Relaxed structures: Nb4Mo3Rh

In Nb4Mo3Rh, one Nb atom in 16 (next to 4 Mo and 4 Rh) was replaced by Sc, Hf or W. All runs used one cell of 32 atoms, in which the atoms and the lattice relaxed.

Nb4Mo3Rh (Pmmm), relaxed in r2SCAN:
{"group": "Pmmm", "cell": {"a": 3.219, "b": 4.548, "c": 9.011}, "sites": [["Mo", "1f", 0.5, 0.5, 0], ["Mo", "2s", 0.5, 0, 0.2559], ["Nb", "1a", 0, 0, 0], ["Nb", "1c", 0, 0, 0.5], ["Nb", "2r", 0, 0.5, 0.2477], ["Rh", "1h", 0.5, 0.5, 0.5]]}

Nb4Mo3Rh (Pmmm), relaxed in PBEsol:
{"group": "Pmmm", "cell": {"a": 3.196, "b": 4.514, "c": 8.941}, "sites": [["Mo", "1f", 0.5, 0.5, 0], ["Mo", "2s", 0.5, 0, 0.2555], ["Nb", "1a", 0, 0, 0], ["Nb", "1c", 0, 0, 0.5], ["Nb", "2r", 0, 0.5, 0.2479], ["Rh", "1h", 0.5, 0.5, 0.5]]}

Nb4Mo3Rh (Pmmm), relaxed in HSE06:
{"group": "Pmmm", "cell": {"a": 3.2, "b": 4.528, "c": 8.98}, "sites": [["Mo", "1f", 0.5, 0.5, 0], ["Mo", "2s", 0.5, 0, 0.2564], ["Nb", "1a", 0, 0, 0], ["Nb", "1c", 0, 0, 0.5], ["Nb", "2r", 0, 0.5, 0.2468], ["Rh", "1h", 0.5, 0.5, 0.5]]}

Nb4Mo3Rh (Pmmm), relaxed in HSE12:
{"group": "Pmmm", "cell": {"a": 3.195, "b": 4.522, "c": 8.986}, "sites": [["Mo", "1f", 0.5, 0.5, 0], ["Mo", "2s", 0.5, 0, 0.2566], ["Nb", "1a", 0, 0, 0], ["Nb", "1c", 0, 0, 0.5], ["Nb", "2r", 0, 0.5, 0.2467], ["Rh", "1h", 0.5, 0.5, 0.5]]}

Sc substituting for Nb (next to 4 Mo and 4 Rh) in Nb4Mo3Rh (Pmmm), 1 in 16, relaxed in r2SCAN:
{"group": "Fmmm", "cell": {"a": 9.05, "b": 12.886, "c": 18.148}, "sites": [["Mo", "16k", 0.25, 0.1249, 0.25], ["Mo", "16m", 0, 0.1244, 0.1221], ["Mo", "16m", 0, 0.1272, 0.3755], ["Nb", "4a", 0, 0, 0], ["Nb", "8c", 0, 0.25, 0.25], ["Nb", "8h", 0, 0.2486, 0], ["Nb", "8i", 0, 0, 0.2495], ["Nb", "16j", 0.25, 0.25, 0.126], ["Nb", "16n", 0.248, 0, 0.3744], ["Rh", "16o", 0.2496, 0.1256, 0], ["Sc", "4b", 0, 0, 0.5]]}

Sc substituting for Nb (next to 4 Mo and 4 Rh) in Nb4Mo3Rh (Pmmm), 1 in 16, relaxed in PBEsol:
{"group": "Fmmm", "cell": {"a": 8.986, "b": 12.797, "c": 17.989}, "sites": [["Mo", "16k", 0.25, 0.1249, 0.25], ["Mo", "16m", 0, 0.1244, 0.1224], ["Mo", "16m", 0, 0.127, 0.3756], ["Nb", "4a", 0, 0, 0], ["Nb", "8c", 0, 0.25, 0.25], ["Nb", "8h", 0, 0.2486, 0], ["Nb", "8i", 0, 0, 0.2496], ["Nb", "16j", 0.25, 0.25, 0.1259], ["Nb", "16n", 0.2481, 0, 0.3745], ["Rh", "16o", 0.2498, 0.1254, 0], ["Sc", "4b", 0, 0, 0.5]]}

Sc substituting for Nb (next to 4 Mo and 4 Rh) in Nb4Mo3Rh (Pmmm), 1 in 16, relaxed in HSE06:
{"group": "Fmmm", "cell": {"a": 9.011, "b": 12.796, "c": 18.112}, "sites": [["Mo", "16k", 0.25, 0.1248, 0.25], ["Mo", "16m", 0, 0.1243, 0.1218], ["Mo", "16m", 0, 0.1274, 0.3756], ["Nb", "4a", 0, 0, 0], ["Nb", "8c", 0, 0.25, 0.25], ["Nb", "8h", 0, 0.2487, 0], ["Nb", "8i", 0, 0, 0.2494], ["Nb", "16j", 0.25, 0.25, 0.1266], ["Nb", "16n", 0.2478, 0, 0.374], ["Rh", "16o", 0.2492, 0.1259, 0], ["Sc", "4b", 0, 0, 0.5]]}

Hf substituting for Nb (next to 4 Mo and 4 Rh) in Nb4Mo3Rh (Pmmm), 1 in 16, relaxed in r2SCAN:
{"group": "Fmmm", "cell": {"a": 9.076, "b": 12.895, "c": 18.119}, "sites": [["Hf", "4b", 0, 0, 0.5], ["Mo", "16k", 0.25, 0.1249, 0.25], ["Mo", "16m", 0, 0.1245, 0.1221], ["Mo", "16m", 0, 0.1269, 0.3759], ["Nb", "4a", 0, 0, 0], ["Nb", "8c", 0, 0.25, 0.25], ["Nb", "8h", 0, 0.2487, 0], ["Nb", "8i", 0, 0, 0.2495], ["Nb", "16j", 0.25, 0.25, 0.1263], ["Nb", "16n", 0.249, 0, 0.3737], ["Rh", "16o", 0.2499, 0.1256, 0]]}

Hf substituting for Nb (next to 4 Mo and 4 Rh) in Nb4Mo3Rh (Pmmm), 1 in 16, relaxed in PBEsol:
{"group": "Fmmm", "cell": {"a": 9.013, "b": 12.805, "c": 17.966}, "sites": [["Hf", "4b", 0, 0, 0.5], ["Mo", "16k", 0.25, 0.1249, 0.25], ["Mo", "16m", 0, 0.1245, 0.1223], ["Mo", "16m", 0, 0.1268, 0.3758], ["Nb", "4a", 0, 0, 0], ["Nb", "8c", 0, 0.25, 0.25], ["Nb", "8h", 0, 0.2487, 0], ["Nb", "8i", 0, 0, 0.2496], ["Nb", "16j", 0.25, 0.25, 0.1262], ["Nb", "16n", 0.2492, 0, 0.3738], ["Rh", "16o", 0.2498, 0.1257, 0]]}

Hf substituting for Nb (next to 4 Mo and 4 Rh) in Nb4Mo3Rh (Pmmm), 1 in 16, relaxed in HSE06:
{"group": "Fmmm", "cell": {"a": 9.036, "b": 12.817, "c": 18.071}, "sites": [["Hf", "4b", 0, 0, 0.5], ["Mo", "16k", 0.25, 0.1249, 0.25], ["Mo", "16m", 0, 0.1245, 0.1218], ["Mo", "16m", 0, 0.1271, 0.376], ["Nb", "4a", 0, 0, 0], ["Nb", "8c", 0, 0.25, 0.25], ["Nb", "8h", 0, 0.2486, 0], ["Nb", "8i", 0, 0, 0.2495], ["Nb", "16j", 0.25, 0.25, 0.1268], ["Nb", "16n", 0.249, 0, 0.3732], ["Rh", "16o", 0.2495, 0.1258, 0]]}

W substituting for Nb (next to 4 Mo and 4 Rh) in Nb4Mo3Rh (Pmmm), 1 in 16, relaxed in r2SCAN:
{"group": "Fmmm", "cell": {"a": 9.092, "b": 12.872, "c": 17.974}, "sites": [["Mo", "16k", 0.25, 0.125, 0.25], ["Mo", "16m", 0, 0.1237, 0.3791], ["Mo", "16m", 0, 0.1253, 0.1218], ["Nb", "4a", 0, 0, 0], ["Nb", "8c", 0, 0.25, 0.25], ["Nb", "8h", 0, 0.2484, 0.5], ["Nb", "8i", 0, 0, 0.25], ["Nb", "16j", 0.25, 0.25, 0.126], ["Nb", "16n", 0.2498, 0, 0.3742], ["Rh", "16o", 0.2494, 0.1239, 0.5], ["W", "4b", 0, 0, 0.5]]}

W substituting for Nb (next to 4 Mo and 4 Rh) in Nb4Mo3Rh (Pmmm), 1 in 16, relaxed in PBEsol:
{"group": "Fmmm", "cell": {"a": 9.021, "b": 12.781, "c": 17.842}, "sites": [["Mo", "16k", 0.25, 0.125, 0.25], ["Mo", "16m", 0, 0.1239, 0.3788], ["Mo", "16m", 0, 0.1253, 0.122], ["Nb", "4a", 0, 0, 0], ["Nb", "8c", 0, 0.25, 0.25], ["Nb", "8h", 0, 0.2485, 0.5], ["Nb", "8i", 0, 0, 0.2499], ["Nb", "16j", 0.25, 0.25, 0.126], ["Nb", "16n", 0.2497, 0, 0.3742], ["Rh", "16o", 0.2495, 0.1241, 0.5], ["W", "4b", 0, 0, 0.5]]}

W substituting for Nb (next to 4 Mo and 4 Rh) in Nb4Mo3Rh (Pmmm), 1 in 16, relaxed in HSE06:
{"group": "Fmmm", "cell": {"a": 9.058, "b": 12.799, "c": 17.9}, "sites": [["Mo", "16k", 0.25, 0.125, 0.25], ["Mo", "16m", 0, 0.1237, 0.3793], ["Mo", "16m", 0, 0.1253, 0.1217], ["Nb", "4a", 0, 0, 0], ["Nb", "8c", 0, 0.25, 0.25], ["Nb", "8h", 0, 0.2483, 0.5], ["Nb", "8i", 0, 0, 0.25], ["Nb", "16j", 0.25, 0.25, 0.1265], ["Nb", "16n", 0.25, 0, 0.1262], ["Rh", "16o", 0.2496, 0.1242, 0.5], ["W", "4b", 0, 0, 0.5]]}

W substituting for Nb (next to 4 Mo and 4 Rh) in Nb4Mo3Rh (Pmmm), 1 in 16, relaxed in HSE12:
{"group": "Fmmm", "cell": {"a": 9.051, "b": 12.777, "c": 17.904}, "sites": [["Mo", "16k", 0.25, 0.125, 0.25], ["Mo", "16m", 0, 0.1237, 0.3794], ["Mo", "16m", 0, 0.1253, 0.1217], ["Nb", "4a", 0, 0, 0], ["Nb", "8c", 0, 0.25, 0.25], ["Nb", "8h", 0, 0.2483, 0.5], ["Nb", "8i", 0, 0, 0.25], ["Nb", "16j", 0.25, 0.25, 0.1265], ["Nb", "16n", 0.2499, 0, 0.1263], ["Rh", "16o", 0.2496, 0.1242, 0.5], ["W", "4b", 0, 0, 0.5]]}
